Relaxed structures: Ag2ZnSnS4

In Ag2ZnSnS4, every Sn atom was replaced by Si, Ti or Pb. Each began in the structure of Ag2ZnSnS4, and the atoms and the lattice relaxed within its symmetry.

Ag2ZnSnS4 (I-4), relaxed in AM05 (VASP):
{"group": "I-4", "cell": {"a": 5.733, "c": 10.955}, "sites": [["Ag", "2a", 0, 0, 0], ["Ag", "2d", 0, 0.5, 0.75], ["S", "8g", 0.2305, 0.2433, 0.3791], ["Sn", "2c", 0, 0.5, 0.25], ["Zn", "2b", 0, 0, 0.5]]}

Ag2ZnSnS4 (I-4), relaxed in r2SCAN+SOC (our DFT code):
{"group": "I-4", "cell": {"a": 5.816, "c": 10.863}, "sites": [["Ag", "2a", 0, 0, 0], ["Ag", "2d", 0, 0.5, 0.75], ["S", "8g", 0.224, 0.2447, 0.3787], ["Sn", "2c", 0, 0.5, 0.25], ["Zn", "2b", 0, 0, 0.5]]}

Ag2ZnSnS4 (I-4), relaxed in ωB97X (VASP):
{"group": "I-4", "cell": {"a": 5.877, "c": 10.923}, "sites": [["Ag", "2a", 0, 0, 0], ["Ag", "2d", 0, 0.5, 0.75], ["S", "8g", 0.2157, 0.2485, 0.377], ["Sn", "2c", 0, 0.5, 0.25], ["Zn", "2b", 0, 0, 0.5]]}

Ag2ZnSnS4 (I-4), relaxed in PBEsol+D3(BJ) (SIESTA):
{"group": "I-4", "cell": {"a": 5.708, "c": 10.814}, "sites": [["Ag", "2a", 0, 0, 0], ["Ag", "2d", 0, 0.5, 0.75], ["S", "8g", 0.2338, 0.242, 0.3798], ["Sn", "2c", 0, 0.5, 0.25], ["Zn", "2b", 0, 0, 0.5]]}

Ag2ZnSiS4 (I-4), relaxed in AM05 (VASP):
{"group": "I-4", "cell": {"a": 5.612, "c": 10.329}, "sites": [["Ag", "2a", 0, 0, 0], ["Ag", "2d", 0, 0.5, 0.75], ["S", "8g", 0.2082, 0.266, 0.369], ["Si", "2c", 0, 0.5, 0.25], ["Zn", "2b", 0, 0, 0.5]]}

Ag2ZnSiS4 (I-4), relaxed in r2SCAN+SOC (our DFT code):
{"group": "I-4", "cell": {"a": 5.703, "c": 10.213}, "sites": [["Ag", "2a", 0, 0, 0], ["Ag", "2d", 0, 0.5, 0.75], ["S", "8g", 0.2022, 0.2672, 0.3689], ["Si", "2c", 0, 0.5, 0.25], ["Zn", "2b", 0, 0, 0.5]]}

Ag2ZnSiS4 (I-4), relaxed in ωB97X (VASP):
{"group": "I-4", "cell": {"a": 5.765, "c": 10.305}, "sites": [["Ag", "2a", 0, 0, 0], ["Ag", "2d", 0, 0.5, 0.75], ["S", "8g", 0.196, 0.2693, 0.3682], ["Si", "2c", 0, 0.5, 0.25], ["Zn", "2b", 0, 0, 0.5]]}

Ag2ZnTiS4 (I-4), relaxed in PBEsol (our DFT code):
{"group": "I-4", "cell": {"a": 5.603, "c": 10.713}, "sites": [["Ag", "2a", 0, 0, 0], ["Ag", "2d", 0, 0.5, 0.75], ["S", "8g", 0.219, 0.2531, 0.3736], ["Ti", "2c", 0, 0.5, 0.25], ["Zn", "2b", 0, 0, 0.5]]}

Ag2ZnTiS4 (I-4), relaxed in AM05 (VASP):
{"group": "I-4", "cell": {"a": 5.618, "c": 10.759}, "sites": [["Ag", "2a", 0, 0, 0], ["Ag", "2d", 0, 0.5, 0.75], ["S", "8g", 0.2187, 0.2535, 0.3734], ["Ti", "2c", 0, 0.5, 0.25], ["Zn", "2b", 0, 0, 0.5]]}

Ag2ZnTiS4 (I-4), relaxed in r2SCAN+SOC (our DFT code):
{"group": "I-4", "cell": {"a": 5.709, "c": 10.695}, "sites": [["Ag", "2a", 0, 0, 0], ["Ag", "2d", 0, 0.5, 0.75], ["S", "8g", 0.2135, 0.2537, 0.3733], ["Ti", "2c", 0, 0.5, 0.25], ["Zn", "2b", 0, 0, 0.5]]}

Ag2ZnTiS4 (I-4), relaxed in ωB97X (VASP):
{"group": "I-4", "cell": {"a": 5.796, "c": 10.747}, "sites": [["Ag", "2a", 0, 0, 0], ["Ag", "2d", 0, 0.5, 0.75], ["S", "8g", 0.2052, 0.2567, 0.3721], ["Ti", "2c", 0, 0.5, 0.25], ["Zn", "2b", 0, 0, 0.5]]}

Ag2ZnTiS4 (I-4), relaxed in HSE06 (VASP):
{"group": "I-4", "cell": {"a": 5.731, "c": 10.733}, "sites": [["Ag", "2a", 0, 0, 0], ["Ag", "2d", 0, 0.5, 0.75], ["S", "8g", 0.2115, 0.2561, 0.3723], ["Ti", "2c", 0, 0.5, 0.25], ["Zn", "2b", 0, 0, 0.5]]}

Ag2ZnPbS4 (I-4), relaxed in AM05 (VASP):
{"group": "I-4", "cell": {"a": 5.764, "c": 11.214}, "sites": [["Ag", "2a", 0, 0, 0], ["Ag", "2d", 0, 0.5, 0.75], ["Pb", "2c", 0, 0.5, 0.25], ["S", "8g", 0.2327, 0.7576, 0.6162], ["Zn", "2b", 0, 0, 0.5]]}

Ag2ZnPbS4 (I-4), relaxed in r2SCAN+SOC (our DFT code):
{"group": "I-4", "cell": {"a": 5.835, "c": 11.115}, "sites": [["Ag", "2a", 0, 0, 0], ["Ag", "2d", 0, 0.5, 0.75], ["Pb", "2c", 0, 0.5, 0.25], ["S", "8g", 0.2344, 0.2355, 0.3828], ["Zn", "2b", 0, 0, 0.5]]}

Ag2ZnPbS4 (I-4), relaxed in ωB97X (VASP):
{"group": "I-4", "cell": {"a": 5.904, "c": 11.108}, "sites": [["Ag", "2a", 0, 0, 0], ["Ag", "2d", 0, 0.5, 0.75], ["Pb", "2c", 0, 0.5, 0.25], ["S", "8g", 0.2227, 0.2419, 0.3799], ["Zn", "2b", 0, 0, 0.5]]}

Ag2ZnPbS4 (I-4), relaxed in PBEsol+D3(BJ) (SIESTA):
{"group": "I-4", "cell": {"a": 5.731, "c": 11.073}, "sites": [["Ag", "2a", 0, 0, 0], ["Ag", "2d", 0, 0.5, 0.75], ["Pb", "2c", 0, 0.5, 0.25], ["S", "8g", 0.2321, 0.7552, 0.6157], ["Zn", "2b", 0, 0, 0.5]]}
